Relaxed structures: Lu2Si2O7

In Lu2Si2O7, one Lu atom in 6 was replaced by Rh or Ir. All runs used one cell of 33 atoms, in which the atoms and the lattice relaxed.

Rh substituting for Lu in Lu2Si2O7 (C2/m), 1 in 6, relaxed in HSE06:
{"group": "C2", "cell": {"a": 12.6, "b": 8.742, "c": 7.355, "beta": 94.32}, "sites": [["Lu", "2b", 0, 0.9692, 0.5], ["Lu", "4c", 0.1616, 0.4713, 0.1753], ["Lu", "4c", 0.1649, 0.859, 0.1599], ["O", "2a", 0, 0.1693, 0], ["O", "4c", 0.0062, 0.8106, 0.2703], ["O", "4c", 0.0079, 0.505, 0.7139], ["O", "4c", 0.0502, 0.1694, 0.6701], ["O", "4c", 0.1092, 0.6586, 0.993], ["O", "4c", 0.1509, 0.3243, 0.4146], ["O", "4c", 0.1606, 0.0158, 0.3959], ["O", "4c", 0.17, 0.0138, 0.9248], ["O", "4c", 0.1733, 0.3189, 0.9395], ["O", "4c", 0.1782, 0.6934, 0.6755], ["O", "4c", 0.2231, 0.6667, 0.3376], ["Rh", "2b", 0, 0.3417, 0.5], ["Si", "4c", 0.0697, 0.662, 0.777], ["Si", "4c", 0.1026, 0.1697, 0.8797], ["Si", "4c", 0.2246, 0.1714, 0.4552]]}

Rh substituting for Lu in Lu2Si2O7 (C2/m), 1 in 6, relaxed in PBEsol:
{"group": "C2", "cell": {"a": 12.585, "b": 8.692, "c": 7.349, "beta": 94.02}, "sites": [["Lu", "2b", 0, 0.9682, 0.5], ["Lu", "4c", 0.1617, 0.4703, 0.175], ["Lu", "4c", 0.1645, 0.8596, 0.1603], ["O", "2a", 0, 0.1719, 0], ["O", "4c", 0.0064, 0.8124, 0.2694], ["O", "4c", 0.0072, 0.5032, 0.7157], ["O", "4c", 0.051, 0.1679, 0.6683], ["O", "4c", 0.1087, 0.6586, 0.9961], ["O", "4c", 0.1511, 0.3264, 0.4156], ["O", "4c", 0.1601, 0.0135, 0.3969], ["O", "4c", 0.1707, 0.0121, 0.9249], ["O", "4c", 0.1744, 0.3211, 0.9382], ["O", "4c", 0.1788, 0.6942, 0.6767], ["O", "4c", 0.2229, 0.6663, 0.3351], ["Rh", "2b", 0, 0.3419, 0.5], ["Si", "4c", 0.0695, 0.662, 0.7788], ["Si", "4c", 0.1034, 0.1701, 0.8789], ["Si", "4c", 0.2242, 0.171, 0.457]]}

Rh substituting for Lu in Lu2Si2O7 (C2/m), 1 in 6, relaxed in r2SCAN:
{"group": "C2", "cell": {"a": 12.595, "b": 8.709, "c": 7.362, "beta": 94.35}, "sites": [["Lu", "2b", 0, 0.9684, 0.5], ["Lu", "4c", 0.1618, 0.4706, 0.1746], ["Lu", "4c", 0.1648, 0.8596, 0.1607], ["O", "2a", 0, 0.1717, 0], ["O", "4c", 0.006, 0.812, 0.2691], ["O", "4c", 0.0069, 0.505, 0.7166], ["O", "4c", 0.0505, 0.1678, 0.6702], ["O", "4c", 0.1093, 0.6591, 0.9944], ["O", "4c", 0.152, 0.3247, 0.4145], ["O", "4c", 0.1607, 0.0147, 0.3971], ["O", "4c", 0.1702, 0.0134, 0.9254], ["O", "4c", 0.1737, 0.3199, 0.9377], ["O", "4c", 0.178, 0.6925, 0.6761], ["O", "4c", 0.2224, 0.6663, 0.3372], ["Rh", "2b", 0, 0.3421, 0.5], ["Si", "4c", 0.0696, 0.6625, 0.7787], ["Si", "4c", 0.1026, 0.1699, 0.8798], ["Si", "4c", 0.2253, 0.1708, 0.4556]]}

Rh substituting for Lu in Lu2Si2O7 (C2/m), 1 in 6, relaxed in r2SCAN+rVV10:
{"group": "C2", "cell": {"a": 12.552, "b": 8.666, "c": 7.357, "beta": 94.4}, "sites": [["Lu", "2b", 0, 0.9673, 0.5], ["Lu", "4c", 0.1618, 0.4695, 0.1749], ["Lu", "4c", 0.1648, 0.8604, 0.1606], ["O", "2a", 0, 0.1703, 0], ["O", "4c", 0.0061, 0.8126, 0.268], ["O", "4c", 0.0072, 0.5045, 0.717], ["O", "4c", 0.05, 0.1676, 0.6698], ["O", "4c", 0.1094, 0.6589, 0.9952], ["O", "4c", 0.1521, 0.3258, 0.4162], ["O", "4c", 0.1608, 0.0143, 0.3978], ["O", "4c", 0.1704, 0.0124, 0.9239], ["O", "4c", 0.1735, 0.3203, 0.9369], ["O", "4c", 0.1784, 0.6939, 0.677], ["O", "4c", 0.2218, 0.6663, 0.3369], ["Rh", "2b", 0, 0.3427, 0.5], ["Si", "4c", 0.0698, 0.6626, 0.7796], ["Si", "4c", 0.1025, 0.1695, 0.8789], ["Si", "4c", 0.2255, 0.1711, 0.4563]]}

Ir substituting for Lu in Lu2Si2O7 (C2/m), 1 in 6, relaxed in HSE06:
{"group": "C2", "cell": {"a": 12.613, "b": 8.749, "c": 7.369, "beta": 94.37}, "sites": [["Ir", "2b", 0, 0.3421, 0.5], ["Lu", "2b", 0, 0.9697, 0.5], ["Lu", "4c", 0.1619, 0.4716, 0.1744], ["Lu", "4c", 0.1651, 0.859, 0.1607], ["O", "2a", 0, 0.1698, 0], ["O", "4c", 0.0063, 0.811, 0.2704], ["O", "4c", 0.0078, 0.5056, 0.7149], ["O", "4c", 0.0499, 0.1681, 0.672], ["O", "4c", 0.1092, 0.6592, 0.9931], ["O", "4c", 0.152, 0.324, 0.413], ["O", "4c", 0.1607, 0.0159, 0.3962], ["O", "4c", 0.1703, 0.0139, 0.9262], ["O", "4c", 0.1733, 0.3187, 0.9394], ["O", "4c", 0.1776, 0.6926, 0.6753], ["O", "4c", 0.2231, 0.6665, 0.3378], ["Si", "4c", 0.0695, 0.6627, 0.7775], ["Si", "4c", 0.1027, 0.1694, 0.8808], ["Si", "4c", 0.2253, 0.1711, 0.4547]]}

Ir substituting for Lu in Lu2Si2O7 (C2/m), 1 in 6, relaxed in PBEsol:
{"group": "C2", "cell": {"a": 12.599, "b": 8.696, "c": 7.363, "beta": 94.08}, "sites": [["Ir", "2b", 0, 0.3422, 0.5], ["Lu", "2b", 0, 0.9689, 0.5], ["Lu", "4c", 0.162, 0.4705, 0.1741], ["Lu", "4c", 0.1646, 0.8596, 0.1611], ["O", "2a", 0, 0.1732, 0], ["O", "4c", 0.0066, 0.8128, 0.2695], ["O", "4c", 0.0071, 0.5036, 0.7165], ["O", "4c", 0.0505, 0.1669, 0.6705], ["O", "4c", 0.1086, 0.6591, 0.9962], ["O", "4c", 0.152, 0.3258, 0.4138], ["O", "4c", 0.1603, 0.0135, 0.3974], ["O", "4c", 0.1708, 0.0123, 0.9264], ["O", "4c", 0.1746, 0.3211, 0.9379], ["O", "4c", 0.1783, 0.6934, 0.6767], ["O", "4c", 0.2229, 0.6661, 0.3354], ["Si", "4c", 0.0693, 0.6625, 0.7793], ["Si", "4c", 0.1035, 0.17, 0.88], ["Si", "4c", 0.2249, 0.1706, 0.4564]]}

Ir substituting for Lu in Lu2Si2O7 (C2/m), 1 in 6, relaxed in r2SCAN:
{"group": "C2", "cell": {"a": 12.603, "b": 8.716, "c": 7.376, "beta": 94.43}, "sites": [["Ir", "2b", 0, 0.3426, 0.5], ["Lu", "2b", 0, 0.9687, 0.5], ["Lu", "4c", 0.1622, 0.4709, 0.1736], ["Lu", "4c", 0.165, 0.8597, 0.1615], ["O", "2a", 0, 0.1726, 0], ["O", "4c", 0.0062, 0.8123, 0.2692], ["O", "4c", 0.0066, 0.5055, 0.7177], ["O", "4c", 0.0499, 0.1667, 0.6721], ["O", "4c", 0.1093, 0.6598, 0.9944], ["O", "4c", 0.1527, 0.3241, 0.4123], ["O", "4c", 0.1608, 0.0146, 0.3976], ["O", "4c", 0.1703, 0.0136, 0.9268], ["O", "4c", 0.1738, 0.3199, 0.9374], ["O", "4c", 0.1773, 0.6915, 0.6759], ["O", "4c", 0.2226, 0.6662, 0.3375], ["Si", "4c", 0.0694, 0.663, 0.7791], ["Si", "4c", 0.1026, 0.1698, 0.8807], ["Si", "4c", 0.2259, 0.1704, 0.455]]}

Ir substituting for Lu in Lu2Si2O7 (C2/m), 1 in 6, relaxed in r2SCAN+rVV10:
{"group": "C2", "cell": {"a": 12.56, "b": 8.674, "c": 7.372, "beta": 94.49}, "sites": [["Ir", "2b", 0, 0.3431, 0.5], ["Lu", "2b", 0, 0.9677, 0.5], ["Lu", "4c", 0.1622, 0.4698, 0.1738], ["Lu", "4c", 0.1649, 0.8605, 0.1615], ["O", "2a", 0, 0.172, 0], ["O", "4c", 0.0062, 0.813, 0.2681], ["O", "4c", 0.0068, 0.505, 0.7184], ["O", "4c", 0.0494, 0.1666, 0.6718], ["O", "4c", 0.1094, 0.6596, 0.9953], ["O", "4c", 0.1529, 0.325, 0.4138], ["O", "4c", 0.161, 0.0141, 0.3985], ["O", "4c", 0.1705, 0.0128, 0.9255], ["O", "4c", 0.1737, 0.3204, 0.9364], ["O", "4c", 0.1777, 0.6926, 0.6768], ["O", "4c", 0.222, 0.6662, 0.3371], ["Si", "4c", 0.0695, 0.663, 0.7801], ["Si", "4c", 0.1025, 0.1695, 0.8799], ["Si", "4c", 0.2262, 0.1706, 0.4557]]}
